Orthorhombic Y6Ni6AlGa2 from first principles

Y6Ni6AlGa2 was built from Y2Ni2Ga (Immm) by replacing 33.3% of the Ga by Al in an ordered pattern.

We optimised the atoms and lattice with plane-wave r2SCAN in VASP, keeping the symmetry. For comparison we relaxed it with PBEsol (VASP) and the machine-learned potential PET-OMat-S.

Computing times, on virtual CPUs of a shared Intel Xeon server
Method | k-points | One run
r2SCAN (VASP) | 6×6×6 | not given
r2SCAN (GPAW) | 6×6×6 | 28 min on 8 CPUs
PBEsol (VASP) | 6×6×6 | not given
PET-OMat-S | n/a | under 1 s on 1 CPU
One run is the wall time to compute the 15-atom cell from scratch, at fixed geometry with those k-points, plus any analysis of its bands, orbitals and charges, which differs between methods.

The properties listed below are for a state with no moment on Ni. The density of states is a broadened average over interpolated bands, and can be 20% or more from the value at the Fermi level itself.

The crystal is orthorhombic (Immm). Its primitive cell in fractional coordinates:
a, b, c = 5.349, 7.963, 7.963 Å; α, β, γ = 117.46°, 70.37°, 109.63°
Ni 0.7356 0.0014 0.9986
Ni 0.0662 0.332 0.668
Ni 0.3977 0.6667 0.3333
Ni 0.2671 0.0014 0.9986
Ni 0.5977 0.332 0.668
Ni 0.9356 0.6667 0.3333
Al 0.1667 0.1667 0.8333
Ga 0.4996 0.4996 0.5004
Ga 0.8337 0.8337 0.1663
Y 0.9995 0.2981 0.2991
Y 0.3338 0.6325 0.9648
Y 0.6667 0.9632 0.6298
Y 0.9995 0.7009 0.7019
Y 0.3338 0.0352 0.3675
Y 0.6667 0.3702 0.0368

Property | r2SCAN | PBEsol | PET-OMat-S
Formation energy (eV/atom) | −0.568 | −0.572 | −0.569
Volume per atom (Å³) | 18.45 | 17.93 | 18.68
Bulk modulus (GPa) | n/a | n/a | 89
Density of states within 0.4 eV of E_F (states/eV per atom) | 0.71 | 0.78 | n/a

It has no band gap in r2SCAN, and the states at the Fermi level are mainly Ni d and Y d.

At 0 K, PET-OMat-S finds no imaginary vibration in a supercell of 30 atoms.